Relaxed structures: Na2CoGaO4

Films of Na2CoGaO4 with (010) faces were cut to different thicknesses. Each has the bulk's composition, and bare surfaces. Indices refer to the conventional cell of the ordered crystal (C2/m). On the hexagonal axes of the simpler crystal in which Co and Ga aren't told apart, (010) is of the type {11-20}. The in-plane lattice was held at the bulk's, and all atoms relaxed.

The (010) surface of Na2CoGaO4 (C2/m), 4.4 Å film, relaxed in PBEsol:
24
Lattice="5.0803 0 0 -1.6607 10.4756 0 0 0 15.9394" pbc="T T F"
Na 3.258 2.59 6.259
Na 0.161 7.886 6.259
O 1.565 0.921 6.531
O 1.855 9.555 6.531
O 0.209 4.299 6.57
O 3.211 6.177 6.57
Ga 0 0 6.679
Co 1.71 5.238 6.792
Co 2.54 0 7.97
O 4.072 1.166 7.97
Na 0.825 2.601 7.97
O 2.609 4.074 7.97
Ga -0.83 5.238 7.97
O 0.811 6.401 7.97
Na 2.594 7.874 7.97
O -0.653 9.31 7.97
Co 1.71 5.238 9.147
Ga 0 0 9.26
O 1.565 0.921 9.408
O 0.209 4.299 9.37
O 3.211 6.177 9.37
O 1.855 9.555 9.408
Na 3.258 2.59 9.681
Na 0.161 7.886 9.681

The (010) surface of Na2CoGaO4 (C2/m), 5.9 Å film, relaxed in PBEsol:
32
Lattice="5.0803 0 0 -1.6607 10.4756 0 0 0 17.4091" pbc="T T F"
Na 3.288 2.514 6.18
Na 0.131 7.962 6.18
O 1.581 0.936 6.496
O 0.203 4.259 6.459
O 3.217 6.216 6.459
O 1.839 9.54 6.496
Ga 0 0 6.803
Co 1.71 5.238 6.768
Ga -0.83 5.238 7.726
Co 2.54 0 7.864
O 4.081 1.158 7.922
Na 0.856 2.622 7.891
Na 2.564 7.854 7.891
O -0.661 9.317 7.922
O 2.582 4.286 8.055
O 0.838 6.19 8.055
O 1.668 0.952 9.354
O 1.752 9.523 9.354
Na 3.394 2.616 9.518
O 0.169 4.08 9.487
Co 1.71 5.238 9.545
O 3.25 6.396 9.487
Na 0.025 7.86 9.518
Ga 0 0 9.683
Co 2.54 0 10.641
Ga -0.83 5.238 10.607
O 2.669 4.302 10.913
O 0.75 6.173 10.913
O 4.047 0.978 10.951
O -0.628 9.497 10.951
Na 0.962 2.724 11.229
Na 2.458 7.752 11.229

The (010) surface of Na2CoGaO4 (C2/m), 7.3 Å film, relaxed in PBEsol:
40
Lattice="5.0803 0 0 -1.6607 10.4756 0 0 0 18.8788" pbc="T T F"
Na 3.3 2.599 6.22
Na 0.119 7.877 6.22
O 1.586 0.947 6.529
O 0.173 4.296 6.5
O 3.247 6.18 6.5
O 1.834 9.529 6.529
Ga 0 0 6.715
Co 1.71 5.238 6.737
Co 2.54 0 7.932
Na 0.834 2.635 7.895
Ga -0.83 5.238 7.9
Na 2.585 7.841 7.895
O 4.118 1.12 7.954
O 2.528 4.216 8.011
O 0.891 6.26 8.011
O -0.699 9.356 7.954
Ga 0 0 9.439
O 1.68 0.944 9.439
Na 3.341 2.622 9.439
O 0.058 4.212 9.439
Co 1.71 5.238 9.439
O 3.361 6.264 9.439
Na 0.079 7.854 9.439
O 1.74 9.532 9.439
Co 2.54 0 10.946
O 4.118 1.12 10.925
O 2.528 4.216 10.868
O 0.891 6.26 10.868
O -0.699 9.356 10.925
Na 0.834 2.635 10.984
Ga -0.83 5.238 10.979
Na 2.585 7.841 10.984
Co 1.71 5.238 12.142
Ga 0 0 12.164
O 1.586 0.947 12.35
O 0.173 4.296 12.379
O 3.247 6.18 12.379
O 1.834 9.529 12.35
Na 3.3 2.599 12.659
Na 0.119 7.877 12.659
